CsCrVCl6 (P312)

The starting structure is a calculated one from the Alexandria database (agm005100381).

Structure relaxed by r2SCAN in our DFT code. Relaxed separately: the hybrid HSE06 (our DFT code), PBEsol (our DFT code) and the machine-learned potential PET-OMat-S.

Computing times, on virtual CPUs of a shared AMD EPYC server
Method | k-points | One run
r2SCAN (our DFT code) | 5×5×3 | 57 s on 2 CPUs
r2SCAN (VASP) | 5×5×3 | not given
PBEsol (our DFT code) | 5×5×3 | 65 s on 1 CPU
HSE06 (our DFT code) | 5×5×3 | 95 s on 4 CPUs
PET-OMat-S | n/a | under 1 s on 1 CPU
PBEsol+DMFT (w2dynamics) | 6×6×4 | not given
One run is the wall time to compute the 9-atom cell from scratch, at fixed geometry with those k-points, plus any analysis of its bands, orbitals and charges, which differs between methods. DMFT's k-points and times are for primitive cells, which can have fewer atoms, and one run covers its bands and all the iterations of its loop.

Bulk CsCrVCl6 was computed with parallel spins. At its relaxed geometry under PBEsol, the lower of two antiparallel starts ends within 15 meV per magnetic atom, so the true order is left open.

Property | Method and value
Band gap (eV) | r2SCAN gives 0.71, HSE06 gives 2.08, PBEsol gives 0.42
Formation energy (eV/atom) | r2SCAN gives −1.788, HSE06 gives −1.777, PBEsol gives −1.416, PET-OMat-S gives −1.564
Spin moment per atom (μB) | r2SCAN gives 0.67, HSE06 gives 0.67, PBEsol gives 0.67
Volume per atom (Å³) | r2SCAN gives 30.07, HSE06 gives 30.45, PBEsol gives 28.78, PET-OMat-S gives 30.57
Bulk modulus (GPa) | PBEsol gives 22, PET-OMat-S gives 19
Harmonic-mean electron mass (m_e) | PBEsol gives 3.665
Shear modulus (GPa) | PBEsol gives 9, PET-OMat-S gives 8
Debye temperature from elasticity (K) | PBEsol gives 196, PET-OMat-S gives 185
Highest TO phonon at Γ (cm⁻¹) | PBEsol gives 305, PET-OMat-S gives 300

In r2SCAN the valence edge is mainly V d; the conduction edge is mainly Cr d and Cl p. Dynamical mean-field theory (PBEsol+DMFT in w2dynamics; U = 5.7 eV and J = 0.7 eV on Cr d; U = 5.8 eV and J = 0.64 eV on V d; a static U of 4 eV on Cl p) describes the paramagnet at 600 K. Such results depend on U and J, and a gap is typically 0.6 eV off. The paramagnet is an insulator, whose states are 83% V and Cr d just below the gap and 82% just above. It has a gap of about 2.8 eV and unscreened d moments of up to 3.0 μB.

At 0 K, PBEsol finds no imaginary vibration at the zone centre.

Trigonal, P312 (No. 149), with a = 6.281 Å, c = 7.922 Å
Cl 6l (0.0111, 0.3686, 0.329)
V 1f (2/3, 1/3, 1/2)
Cr 1d (1/3, 2/3, 1/2)
Cs 1a (0, 0, 0)

Cs has 6 Cl at 3.46 Å; V has 6 Cl at 2.47 Å; Cr has 6 Cl at 2.38 Å.